Relaxed structures: ScAuGe

Hydrostatic pressure was applied to ScAuGe. The atoms and the lattice relaxed at each pressure.

ScAuGe (P63mc), relaxed in r2SCAN (VASP):
{"group": "P6_3mc", "cell": {"a": 4.325, "c": 6.916}, "sites": [["Au", "2b", "1/3", "2/3", 0.6974], ["Ge", "2b", "1/3", "2/3", 0.2998], ["Sc", "2a", 0, 0, 0.002]]}

ScAuGe (P63mc), relaxed in TPSS (VASP):
{"group": "P6_3mc", "cell": {"a": 4.356, "c": 6.805}, "sites": [["Au", "2b", "1/3", "2/3", 0.7021], ["Ge", "2b", "1/3", "2/3", 0.2959], ["Sc", "2a", 0, 0, 0.0012]]}

ScAuGe (P63mc), at 5 GPa, relaxed in r2SCAN (VASP):
{"group": "P6_3mc", "cell": {"a": 4.28, "c": 6.775}, "sites": [["Au", "2b", "1/3", "2/3", 0.6995], ["Ge", "2b", "1/3", "2/3", 0.2986], ["Sc", "2a", 0, 0, 0.0011]]}

ScAuGe (P63mc), at 5 GPa, relaxed in PBE (GPAW):
{"group": "P6_3mc", "cell": {"a": 4.319, "c": 6.758}, "sites": [["Au", "2b", "1/3", "2/3", 0.7006], ["Ge", "2b", "1/3", "2/3", 0.2974], ["Sc", "2a", 0, 0, 0.0012]]}

ScAuGe (P63mc), at 5 GPa, relaxed in TPSS (VASP):
{"group": "P6_3mc", "cell": {"a": 4.31, "c": 6.657}, "sites": [["Au", "2b", "1/3", "2/3", 0.7043], ["Ge", "2b", "1/3", "2/3", 0.2943], ["Sc", "2a", 0, 0, 0.0005]]}

ScAuGe (P63mc), at 10 GPa, relaxed in r2SCAN (VASP):
{"group": "P6_3mc", "cell": {"a": 4.243, "c": 6.658}, "sites": [["Au", "2b", "1/3", "2/3", 0.7011], ["Ge", "2b", "1/3", "2/3", 0.2975], ["Sc", "2a", 0, 0, 0.0006]]}

ScAuGe (P63mc), at 10 GPa, relaxed in PBE (GPAW):
{"group": "P6_3mc", "cell": {"a": 4.28, "c": 6.629}, "sites": [["Au", "2b", "1/3", "2/3", 0.7025], ["Ge", "2b", "1/3", "2/3", 0.2959], ["Sc", "2a", 0, 0, 0.0008]]}

ScAuGe (P63mc), at 10 GPa, relaxed in TPSS (VASP):
{"group": "P6_3mc", "cell": {"a": 4.273, "c": 6.531}, "sites": [["Au", "2b", "1/3", "2/3", 0.7062], ["Ge", "2b", "1/3", "2/3", 0.2928], ["Sc", "2a", 0, 0, 0.0002]]}

ScAuGe (P63mc), at 15 GPa, relaxed in r2SCAN (VASP):
{"group": "P6_3mc", "cell": {"a": 4.212, "c": 6.553}, "sites": [["Au", "2b", "1/3", "2/3", 0.7026], ["Ge", "2b", "1/3", "2/3", 0.2963], ["Sc", "2a", 0, 0, 0.0003]]}

ScAuGe (P63mc), at 15 GPa, relaxed in PBE (GPAW):
{"group": "P6_3mc", "cell": {"a": 4.247, "c": 6.516}, "sites": [["Au", "2b", "1/3", "2/3", 0.7043], ["Ge", "2b", "1/3", "2/3", 0.2945], ["Sc", "2a", 0, 0, 0.0005]]}

ScAuGe (P63mc), at 15 GPa, relaxed in TPSS (VASP):
{"group": "P6_3mc", "cell": {"a": 4.242, "c": 6.422}, "sites": [["Au", "2b", "1/3", "2/3", 0.7079], ["Ge", "2b", "1/3", "2/3", 0.2912], ["Sc", "2a", 0, 0, 0]]}
